Relaxed structures: Pb5Se4Te

In Pb5Se4Te, every Pb atom was replaced by Cd or Sn. Each began in the structure of Pb5Se4Te, and the atoms and the lattice relaxed within its symmetry.

Sn5Se4Te (C2/m), held on the lattice of Pb5Se4Te, relaxed in PBEsol (GPAW):
{"group": "C2/m", "cell": {"a": 14.439, "b": 4.356, "c": 10.671, "beta": 119.48}, "sites": [["Se", "4i", 0.0945, 0.5, 0.8944], ["Se", "4i", 0.2027, 0, 0.2935], ["Sn", "2a", 0, 0, 0], ["Sn", "4i", 0.1033, 0.5, 0.389], ["Sn", "4i", 0.2046, 0, 0.8076], ["Te", "2c", 0, 0, 0.5]]}
